Computed properties of YScN2 (Imma)

This crystal was derived from YScN2 (P4/mmm; itself made from ScN by substitution) by rearranging the Sc and Y atoms into a pattern of space group Imma.

How was it computed?
The geometry is from PBEsol (VASP, 520 eV cutoff) under symmetry constraints. Values from the machine-learned potential PET-OMat-S follow a separate relaxation.

Computing times, on virtual CPUs of a shared server
Method | k-points | One run
PBEsol (VASP) | 5×5×5 | 5.5 min on 2 CPUs
PET-OMat-S | n/a | under 1 s on 1 CPU
One run is the wall time to compute the 16-atom cell from scratch, at fixed geometry with those k-points, plus any analysis of its bands, orbitals and charges, which differs between methods.

Where are the atoms?
The crystal is orthorhombic (Imma). Its primitive cell in fractional coordinates:
a, b, c = 6.614, 6.611, 6.613 Å; α, β, γ = 90°, 60.01°, 119.99°
N 0.0097 0.7548 0.2452
N 0.9903 0.2452 0.7548
N 0.5 0.76 0.75
N 0.5 0.24 0.25
N 0.5 0.2408 0.75
N 0.5 0.7592 0.25
N 0.9903 0.2452 0.2548
N 0.0097 0.7548 0.7452
Sc 0 0 0
Sc 0 0.5 0.5
Sc 0.5 0 0.5
Sc 0.5 0 0
Y 0.5 0.5 0
Y 0.5 0.5 0.5
Y 0 0 0.5
Y 0 0.5 0

Y has 6 N at 2.34 to 2.38 Å; Sc has 6 N at 2.29 to 2.34 Å.

What does the calculation predict?
Property | Method and value
Formation energy (eV/atom) | PBEsol gives −1.921, PET-OMat-S gives −1.813
Volume per atom (Å³) | PBEsol gives 12.78, PET-OMat-S gives 13.18
Bulk modulus (GPa) | PET-OMat-S gives 170

It has no band gap in PBEsol.

What is known of its stability?
At 0 K, PET-OMat-S finds it unstable, with imaginary vibration at the zone centre (down to 88i cm⁻¹). In PBEsol another ordering, of space group R-3m, lies 18 meV/atom lower.